Monoclinic NbWAs3P from first principles

This crystal was derived from Nb2As3P (C2/m; itself made from NbAs2 by substitution) by replacing 50% of the Nb by Ta in an ordered pattern, then replacing Ta by W.

How was it computed?
We optimised the atoms and lattice with plane-wave PBE in VASP, keeping the symmetry. For comparison we relaxed it with the machine-learned potential SevenNet-0.

Computing times, on virtual CPUs of a shared server
Method | k-points | One run
PBE (VASP) | 10×10×3 | 3.7 min on 12 CPUs
SevenNet-0 | n/a | under 1 s on 1 CPU
One run is the wall time to compute the 12-atom cell from scratch, at fixed geometry with those k-points, plus any analysis of its bands, orbitals and charges, which differs between methods.

The density of states is a broadened average over interpolated bands, and can be 20% or more from the value at the Fermi level itself. The formation energy's elemental references include orthorhombic P.

Where are the atoms?
The crystal is monoclinic (Cm). Its primitive cell in fractional coordinates:
a, b, c = 4.871, 4.871, 13.712 Å; α, β, γ = 96.92°, 96.92°, 40.09°
P 0.1461 0.1461 0.5462
P 0.8544 0.8544 0.4486
As 0.6165 0.6165 0.7648
As 0.8753 0.8753 0.7337
As 0.3492 0.3492 0.9442
As 0.1239 0.1239 0.2714
As 0.3825 0.3825 0.24
As 0.6522 0.6522 0.052
W 0.0535 0.0535 0.899
W 0.5596 0.5596 0.4069
Nb 0.4402 0.4402 0.5928
Nb 0.9467 0.9467 0.1005

What does the calculation predict?
Method | Formation energy (eV/atom) | Volume per atom (Å³) | Bulk modulus (GPa) | Density of states within 0.4 eV of E_F (states/eV per atom)
PBE | −0.337 | 17.32 | n/a | 0.41
SevenNet-0 | −0.417 | 17.31 | 138 | n/a

It has no band gap in PBE, and the states at the Fermi level are mainly W d and Nb d.

What is known of its stability?
At 0 K, SevenNet-0 finds no imaginary vibration in a supercell of 48 atoms.